Relaxed structures: HfZrSnSe6

Biaxial strain was applied to HfZrSnSe6 in the (0001) plane. Positive strain is tensile. The atoms and the rest of the lattice relaxed, so that the only stress is the imposed one.

HfZrSnSe6 (P312), relaxed in r2SCAN+D3(BJ) (our DFT code):
{"group": "P312", "cell": {"a": 6.576, "c": 6.257}, "sites": [["Hf", "1e", "2/3", "1/3", 0], ["Se", "6l", 0.3382, 0.0031, 0.7489], ["Sn", "1a", 0, 0, 0], ["Zr", "1c", "1/3", "2/3", 0]]}

HfZrSnSe6 (P312), relaxed in rVV10 (our DFT code):
{"group": "P312", "cell": {"a": 6.699, "c": 6.129}, "sites": [["Hf", "1e", "2/3", "1/3", 0], ["Se", "6l", 0.3439, 0.0027, 0.7386], ["Sn", "1a", 0, 0, 0], ["Zr", "1c", "1/3", "2/3", 0]]}

HfZrSnSe6 (P312), relaxed in HSE06+D3(BJ) (VASP):
{"group": "P312", "cell": {"a": 6.466, "c": 6.036}, "sites": [["Hf", "1e", "2/3", "1/3", 0], ["Se", "6l", 0.3383, 0.003, 0.7385], ["Sn", "1a", 0, 0, 0], ["Zr", "1c", "1/3", "2/3", 0]]}

HfZrSnSe6 (P312), relaxed in vdW-DF-C09 (SIESTA):
{"group": "P312", "cell": {"a": 6.548, "c": 5.992}, "sites": [["Hf", "1e", "2/3", "1/3", 0], ["Se", "6l", 0.3459, 0.003, 0.7322], ["Sn", "1a", 0, 0, 0], ["Zr", "1c", "1/3", "2/3", 0]]}

HfZrSnSe6 (P312), -0.5% biaxial strain in the (0001) plane, relaxed in r2SCAN+D3(BJ) (our DFT code):
{"group": "P312", "cell": {"a": 6.543, "c": 6.275}, "sites": [["Hf", "1e", "2/3", "1/3", 0], ["Se", "6l", 0.3383, 0.0031, 0.7483], ["Sn", "1a", 0, 0, 0], ["Zr", "1c", "1/3", "2/3", 0]]}

HfZrSnSe6 (P312), -0.5% biaxial strain in the (0001) plane, relaxed in rVV10 (our DFT code):
{"group": "P312", "cell": {"a": 6.666, "c": 6.15}, "sites": [["Hf", "1e", "2/3", "1/3", 0], ["Se", "6l", 0.344, 0.0027, 0.7381], ["Sn", "1a", 0, 0, 0], ["Zr", "1c", "1/3", "2/3", 0]]}

HfZrSnSe6 (P312), -0.5% biaxial strain in the (0001) plane, relaxed in HSE06+D3(BJ) (our DFT code):
{"group": "P312", "cell": {"a": 6.446, "c": 6.045}, "sites": [["Hf", "1e", "2/3", "1/3", 0], ["Se", "6l", 0.3377, 0.002, 0.7372], ["Sn", "1a", 0, 0, 0], ["Zr", "1c", "1/3", "2/3", 0]]}

HfZrSnSe6 (P312), -1% biaxial strain in the (0001) plane, relaxed in r2SCAN+D3(BJ) (our DFT code):
{"group": "P312", "cell": {"a": 6.51, "c": 6.292}, "sites": [["Hf", "1e", "2/3", "1/3", 0], ["Se", "6l", 0.3384, 0.0031, 0.7476], ["Sn", "1a", 0, 0, 0], ["Zr", "1c", "1/3", "2/3", 0]]}

HfZrSnSe6 (P312), -1% biaxial strain in the (0001) plane, relaxed in rVV10 (our DFT code):
{"group": "P312", "cell": {"a": 6.632, "c": 6.171}, "sites": [["Hf", "1e", "2/3", "1/3", 0], ["Se", "6l", 0.3442, 0.0026, 0.7376], ["Sn", "1a", 0, 0, 0], ["Zr", "1c", "1/3", "2/3", 0]]}

HfZrSnSe6 (P312), -1% biaxial strain in the (0001) plane, relaxed in HSE06+D3(BJ) (our DFT code):
{"group": "P312", "cell": {"a": 6.414, "c": 6.055}, "sites": [["Hf", "1e", "2/3", "1/3", 0], ["Se", "6l", 0.338, 0.002, 0.7363], ["Sn", "1a", 0, 0, 0], ["Zr", "1c", "1/3", "2/3", 0]]}

HfZrSnSe6 (P312), -1.5% biaxial strain in the (0001) plane, relaxed in r2SCAN+D3(BJ) (our DFT code):
{"group": "P312", "cell": {"a": 6.477, "c": 6.31}, "sites": [["Hf", "1e", "2/3", "1/3", 0], ["Se", "6l", 0.3386, 0.003, 0.747], ["Sn", "1a", 0, 0, 0], ["Zr", "1c", "1/3", "2/3", 0]]}

HfZrSnSe6 (P312), -1.5% biaxial strain in the (0001) plane, relaxed in rVV10 (our DFT code):
{"group": "P312", "cell": {"a": 6.599, "c": 6.199}, "sites": [["Hf", "1e", "2/3", "1/3", 0], ["Se", "6l", 0.3442, 0.0026, 0.7374], ["Sn", "1a", 0, 0, 0], ["Zr", "1c", "1/3", "2/3", 0]]}

HfZrSnSe6 (P312), -1.5% biaxial strain in the (0001) plane, relaxed in HSE06+D3(BJ) (our DFT code):
{"group": "P312", "cell": {"a": 6.382, "c": 6.07}, "sites": [["Hf", "1e", "2/3", "1/3", 0], ["Se", "6l", 0.3381, 0.002, 0.7356], ["Sn", "1a", 0, 0, 0], ["Zr", "1c", "1/3", "2/3", 0]]}

HfZrSnSe6 (P312), -1.5% biaxial strain in the (0001) plane, relaxed in vdW-DF-C09 (SIESTA):
{"group": "P312", "cell": {"a": 6.45, "c": 6.045}, "sites": [["Hf", "1e", "2/3", "1/3", 0], ["Se", "6l", 0.3464, 0.003, 0.7303], ["Sn", "1a", 0, 0, 0], ["Zr", "1c", "1/3", "2/3", 0]]}

HfZrSnSe6 (P312), -1.5% biaxial strain in the (0001) plane, other dimensions held, relaxed in r2SCAN+D3(BJ) (our DFT code):
{"group": "P312", "cell": {"a": 6.477, "c": 6.257}, "sites": [["Hf", "1e", "2/3", "1/3", 0], ["Se", "6l", 0.3386, 0.003, 0.7451], ["Sn", "1a", 0, 0, 0], ["Zr", "1c", "1/3", "2/3", 0]]}

HfZrSnSe6 (P312), -1.5% biaxial strain in the (0001) plane, other dimensions held, relaxed in rVV10 (our DFT code):
{"group": "P312", "cell": {"a": 6.599, "c": 6.129}, "sites": [["Hf", "1e", "2/3", "1/3", 0], ["Se", "6l", 0.3444, 0.0026, 0.7348], ["Sn", "1a", 0, 0, 0], ["Zr", "1c", "1/3", "2/3", 0]]}

HfZrSnSe6 (P312), -1.5% biaxial strain in the (0001) plane, other dimensions held, relaxed in HSE06+D3(BJ) (our DFT code):
{"group": "P312", "cell": {"a": 6.382, "c": 6.043}, "sites": [["Hf", "1e", "2/3", "1/3", 0], ["Se", "6l", 0.3382, 0.002, 0.7346], ["Sn", "1a", 0, 0, 0], ["Zr", "1c", "1/3", "2/3", 0]]}
